Relaxed structures: In

Films of In with (0001) faces were cut to different thicknesses. Each has the bulk's composition, and bare surfaces. The in-plane lattice was held at the bulk's, and all atoms relaxed.

In (P63/mmc), relaxed in PBE (Quantum ESPRESSO):
{"group": "P6_3/mmc", "cell": {"a": 3.383, "c": 11.11}, "sites": [["In", "2a", 0, 0, 0], ["In", "2c", "1/3", "2/3", 0.25]]}

In (P63/mmc), relaxed in PBEsol+D3(BJ) (GPAW):
{"group": "P6_3/mmc", "cell": {"a": 3.236, "c": 10.643}, "sites": [["In", "2a", 0, 0, 0], ["In", "2c", "1/3", "2/3", 0.25]]}

In (P63/mmc), relaxed in r2SCAN+rVV10 (VASP):
{"group": "P6_3/mmc", "cell": {"a": 3.309, "c": 10.903}, "sites": [["In", "2a", 0, 0, 0], ["In", "2c", "1/3", "2/3", 0.25]]}

The (0001) surface of In (P63/mmc), 5.5 Å film, relaxed in PBE (Quantum ESPRESSO):
2
Lattice="3.3834 0 0 -1.6917 2.9301 0 0 0 15.7651" pbc="T T F"
In 1.692 0.977 6.475
In 0 0 9.29

The (0001) surface of In (P63/mmc), 5.5 Å film, relaxed in PBEsol+D3(BJ) (GPAW):
2
Lattice="3.2359 0 0 -1.6179 2.8024 0 0 0 15.7651" pbc="T T F"
In 1.618 0.934 6.488
In 0 0 9.277

The (0001) surface of In (P63/mmc), 5.5 Å film, relaxed in r2SCAN+rVV10 (VASP):
2
Lattice="3.3099 0 0 -1.655 2.8665 0 0 0 15.7651" pbc="T T F"
In 1.655 0.955 6.492
In 0 0 9.273

The (0001) surface of In (P63/mmc), 8.3 Å film, relaxed in PBE (Quantum ESPRESSO):
3
Lattice="3.3834 0 0 -1.6917 2.9301 0 0 0 18.5302" pbc="T T F"
In 1.692 0.977 6.538
In 0 0 9.265
In 0 1.953 11.992

The (0001) surface of In (P63/mmc), 8.3 Å film, relaxed in PBEsol+D3(BJ) (GPAW):
3
Lattice="3.2359 0 0 -1.6179 2.8024 0 0 0 18.5302" pbc="T T F"
In 1.618 0.934 6.622
In 0 0 9.265
In 0 1.868 11.908

The (0001) surface of In (P63/mmc), 8.3 Å film, relaxed in r2SCAN+rVV10 (VASP):
3
Lattice="3.3099 0 0 -1.655 2.8665 0 0 0 18.5302" pbc="T T F"
In 1.655 0.955 6.599
In 0 0 9.265
In 0 1.911 11.932

The (0001) surface of In (P63/mmc), 13.8 Å film, relaxed in PBE (Quantum ESPRESSO):
5
Lattice="3.3834 0 0 -1.6917 2.9301 0 0 0 24.0604" pbc="T T F"
In 1.692 0.977 6.534
In 0 0 9.31
In 0 1.953 12.03
In 0 0 14.75
In 1.692 0.977 17.527

The (0001) surface of In (P63/mmc), 13.8 Å film, relaxed in PBEsol+D3(BJ) (GPAW):
5
Lattice="3.2359 0 0 -1.6179 2.8024 0 0 0 24.0604" pbc="T T F"
In 1.618 0.934 6.71
In 0 0 9.394
In 0 1.868 12.03
In 0 0 14.666
In 1.618 0.934 17.35

The (0001) surface of In (P63/mmc), 13.8 Å film, relaxed in r2SCAN+rVV10 (VASP):
5
Lattice="3.3099 0 0 -1.655 2.8665 0 0 0 24.0604" pbc="T T F"
In 1.655 0.955 6.656
In 0 0 9.371
In 0 1.911 12.03
In 0 0 14.689
In 1.655 0.955 17.405

The (0001) surface of In (P63/mmc), 19.4 Å film, relaxed in PBE (Quantum ESPRESSO):
7
Lattice="3.3834 0 0 -1.6917 2.9301 0 0 0 29.5907" pbc="T T F"
In 1.692 0.977 6.614
In 0 0 9.378
In 0 1.953 12.061
In 0 0 14.795
In 1.692 0.977 17.53
In 0 0 20.213
In 0 1.953 22.977

The (0001) surface of In (P63/mmc), 19.4 Å film, relaxed in PBEsol+D3(BJ) (GPAW):
7
Lattice="3.2359 0 0 -1.6179 2.8024 0 0 0 29.5907" pbc="T T F"
In 1.618 0.934 6.932
In 0 0 9.597
In 0 1.868 12.184
In 0 0 14.795
In 1.618 0.934 17.406
In 0 0 19.994
In 0 1.868 22.659

The (0001) surface of In (P63/mmc), 19.4 Å film, relaxed in r2SCAN+rVV10 (VASP):
7
Lattice="3.3099 0 0 -1.655 2.8665 0 0 0 29.5907" pbc="T T F"
In 1.655 0.955 6.797
In 0 0 9.5
In 0 1.911 12.13
In 0 0 14.795
In 1.655 0.955 17.46
In 0 0 20.091
In 0 1.911 22.793
